MgMnCo2 (P4/mmm)

The starting structure is a calculated one from the Alexandria database (agm003176286).

How was it computed?
We optimised the atoms and lattice with plane-wave r2SCAN in our DFT code, keeping the symmetry. For comparison we relaxed it with the hybrid HSE06 (our DFT code) and PBEsol (our DFT code).

Computing times, on virtual CPUs of a shared AMD EPYC server
Method | k-points | One run
r2SCAN (our DFT code) | 13×13×6 | 39 s on 1 CPU
r2SCAN (VASP) | 13×13×6 | not given
PBEsol (our DFT code) | 13×13×6 | 32 s on 1 CPU
TM (VASP) | 13×13×6 | not given
r2SCAN+SOC (VASP) | 13×13×6 | not given
r2SCAN+rVV10 (our DFT code) | 13×13×6 | 36 s on 1 CPU
HSE06 (our DFT code) | 11×11×5 | 28 s on 8 CPUs
HSE03 (our DFT code) | 11×11×5 | 29 s on 8 CPUs
PBEsol+DMFT (w2dynamics) | 22×22×10 | not given
One run is the wall time to compute the 4-atom cell from scratch, at fixed geometry with those k-points, plus any analysis of its bands, orbitals and charges, which differs between methods. DMFT's k-points and times are for primitive cells, which can have fewer atoms, and one run covers its bands and all the iterations of its loop.

r2SCAN tends to overstate a metal's moments. The formation energy's elemental references include antiferromagnetic fcc Mn. HSE06 tends to make a metal's bands too wide and its moments too large, so a GGA is often nearer to measurement. The density of states is a broadened average over interpolated bands, and can be 20% or more from the value at the Fermi level itself. Bulk MgMnCo2 was computed with parallel spins. At its relaxed geometry under PBEsol, the lower of two antiparallel starts ends about 30 meV per magnetic atom higher, and no other order was tried. That test may not hold for r2SCAN, which finds much larger moments.

Where are the atoms?
The crystal is tetragonal (P4/mmm). Its primitive cell in fractional coordinates:
a, b, c = 2.863, 2.863, 6.098 Å; α, β, γ = 90°, 90°, 90°
Mg 0 0 0
Mn 0 0 0.5
Co 0.5 0.5 0.2851
Co 0.5 0.5 0.7149

What does the calculation predict?
Property | r2SCAN | HSE06 | PBEsol
Formation energy (eV/atom) | 0.117 | n/a | 0.082
Spin moment per atom (μB) | 1.01 | 1.92 | 0.82
Volume per atom (Å³) | 12.50 | n/a | 12.00
Bulk modulus (GPa) | n/a | n/a | 149
Density of states at E_F (states/eV per atom) | 0.84 | 0.41 | 0.77
Shear modulus (GPa) | n/a | n/a | 82

It has no band gap in r2SCAN, and the states at the Fermi level are mainly Co d and Mn d. It has none in HSE06 or HSE03 either. Dynamical mean-field theory (PBEsol+DMFT in w2dynamics; U = 7.3 eV and J = 0.88 eV on Co d; U = 6 eV and J = 0.76 eV on Mn d) describes the paramagnet at 600 K. Such results depend on U and J. The paramagnet is a bad metal, in which d electrons of Mn scatter too strongly to form quasiparticles, so it has no mass enhancement. It has unscreened d moments of up to 2.8 μB.

What is known of its stability?
At 0 K, r2SCAN finds no imaginary vibration at the zone centre. In r2SCAN it is unstable against its elements.